Hexagonal Ca2SmFe6Zn9 from first principles

The starting structure is that of Ca2EuNi6Zn9 (P6/mmm), with Eu replaced by Sm, and Ni replaced by Fe.

VASP relaxed the atoms and the lattice in PBE, with PBE PAW potentials (Ca_pv, Fe_pv, Zn, Sm_3), a 520 eV cutoff, Gaussian smearing of 0.1 eV and 4×4×6 k-points along the computed cell's own vectors. The spins are collinear and spin–orbit coupling is left out, so no moment has an orbital part. An atom's moment is the part within a sphere round it, so the atoms' moments needn't add up to the cell's. In a test, such moments on V to Ni lay typically 0.2 to 0.4 μB from measured ordered moments. In a test, a search of spin orders like the one below ended with antiparallel spins for three in four known antiferromagnets, and with parallel ones for seven in eight ferromagnets.

Computing times, on virtual CPUs of a shared Intel Xeon server
Method | k-points | Work | Runs | Total CPU time
PBE (VASP) | 4×4×6 | 1 cell of 18 atoms, relaxed | 5 | 3.2 h
A total includes any relaxation, mostly from another method's geometry, and further runs for band edges, spin states, other properties or references, whose cells and meshes can differ.

The 4f electrons of Sm are frozen in the core, as in Sm³⁺, so no computed moment includes theirs. By Hund's rules the free ion has 0.71 μB, from spin and orbit together, and a crystal's field can lower that. The PBE formation energy is against the pure elements, each relaxed by the same method, and has no fitted corrections. In a test on known compounds, such values lay typically 0.05 eV per atom from measured enthalpies, and over 0.18 in one case of ten. It doesn't show whether the crystal is stable against other compounds.

Property | Method and value
Net spin moment of the 18-atom cell, without the 4f electrons of Sm | PBE gives 11.49 μB
Formation energy | PBE gives −0.023 eV/atom
Volume | PBE gives 16.70 Å³ per atom

In PBE the state given has parallel spins, and no gap or one of under 0.1 eV. Its spins started with sizes of 3 μB on Fe. The crystal was first relaxed from a start with parallel spins, and two other patterns of signs were then tried at that geometry. The first state is the one given. The nearest other had antiparallel spins that don't cancel, with a net moment of 7.32 μB for this cell, and lay 38 meV per atom of Fe above it. An order that wasn't tried may lie lower. The relaxation kept the symmetry of the atoms and their starting spins. Any distortions of under 0.02 Å were then averaged out.

The crystal is hexagonal, P6/mmm (No. 191), with a = 8.968 Å, c = 4.317 Å. These and the sites are of the conventional cell, and the computed one has 18 atoms.

Element | Site | Position | Spin moment in PBE, without the 4f electrons of Sm (μB)
Ca | 2d | 1/3, 2/3, 1/2 | −0.09
Fe | 6l | 0.1745, 0.3489, 0 | 2.15
Zn | 6k | 0, 0.2924, 1/2 | −0.05
Zn | 3f | 0, 1/2, 0 | −0.06
Sm | 1a | 0, 0, 0 | −0.20